Relaxed structures: SnSiGe2

The amount of B in SnSiGe2 was varied, by putting it in place of one Si atom in cells of 28 and 16 atoms. In each cell the atoms and the lattice relaxed.

B substituting for Si in SnSiGe2 (R3m), 14.3% B, relaxed in PBE (VASP):
{"group": "R3", "cell": {"a": 10.858, "c": 20.529}, "sites": [["B", "3a", 0, 0, 0.9996], ["Ge", "3a", 0, 0, 0.3685], ["Ge", "3a", 0, 0, 0.8964], ["Ge", "9b", 0.0415, 0.8296, 0.0318], ["Ge", "9b", 0.0478, 0.8076, 0.5484], ["Ge", "9b", 0.1416, 0.4287, 0.884], ["Ge", "9b", 0.146, 0.4289, 0.3689], ["Si", "9b", 0.0524, 0.8075, 0.6658], ["Si", "9b", 0.142, 0.4222, 0.001], ["Sn", "3a", 0, 0, 0.4983], ["Sn", "9b", 0.0458, 0.811, 0.1627], ["Sn", "9b", 0.148, 0.4367, 0.4999]]}

B substituting for Si in SnSiGe2 (R3m), 25% B, relaxed in PBE (VASP):
{"group": "R3m", "cell": {"a": 8.121, "c": 20.48}, "sites": [["B", "3a", 0, 0, 0.9999], ["Ge", "3a", 0, 0, 0.1045], ["Ge", "3a", 0, 0, 0.6319], ["Ge", "9b", 0.0276, 0.5138, 0.635], ["Ge", "9b", 0.169, 0.3381, 0.4495], ["Si", "9b", 0.0026, 0.5013, 0.9994], ["Sn", "3a", 0, 0, 0.5015], ["Sn", "9b", 0.1709, 0.3418, 0.8369]]}
